Relaxed structures: LaCo

One point defect at a time was put into LaCo: La vacancy; Co-on-La antisite. The perfect cell has 32 atoms. Its lattice was held, and the atoms relaxed.

A neutral La vacancy in LaCo (P63/mmc), 32-atom cell, spin-polarized, relaxed in PBEsol:
{"group": "P-6m2", "cell": {"a": 9.336, "c": 9.134}, "sites": [["Co", "2h", "1/3", "2/3", 0.1247], ["Co", "2h", "1/3", "2/3", 0.3738], ["Co", "6n", 0.332, 0.166, 0.3757], ["Co", "6n", 0.3444, 0.1722, 0.1258], ["La", "1b", 0, 0, 0.5], ["La", "2i", "2/3", "1/3", 0.2749], ["La", "3j", 0.5082, 0.0165, 0], ["La", "3k", 0.0188, 0.5094, 0.5], ["La", "6n", 0.1561, 0.3122, 0.2209]]}

A neutral Co-on-La antisite in LaCo (P63/mmc), 32-atom cell, spin-polarized, relaxed in PBEsol (doubtful: the result may have an error that comes from the set-up or the analysis):
32
Lattice="0 0 9.1342 9.3362 0 0 -4.6681 8.0853 0" pbc="T T T"
Co -0.014 8.063 0.226
Co -1.88 3.727 0.945
Co 1.853 3.727 0.945
Co -0.014 2.412 1.028
La 4.655 2.885 1.303
La -2.432 6.701 1.286
La 2.404 6.702 1.286
Co -0.013 0.182 2.176
Co 4.654 0.02 2.49
Co 2.504 4.214 3.115
Co 6.805 4.214 3.116
La -0.013 5.064 3.304
La 2.141 1.516 3.353
La 7.169 1.516 3.354
La 4.654 5.5 3.828
Co -0.013 0.069 4.482
Co 4.655 0.028 4.774
Co -2.321 4.026 5.465
Co 2.294 4.025 5.464
La 4.654 2.655 5.7
La -2.185 6.767 5.777
La 2.157 6.767 5.777
La -0.013 2.682 6.09
Co 4.654 8.015 6.756
Co -0.013 8.07 7.087
Co 2.435 4.113 7.825
Co 6.874 4.112 7.826
La 4.654 5.428 7.921
La 2.326 1.392 8.225
La 6.983 1.393 8.224
La -0.014 5.223 8.312
Co -0.014 0.231 9.038
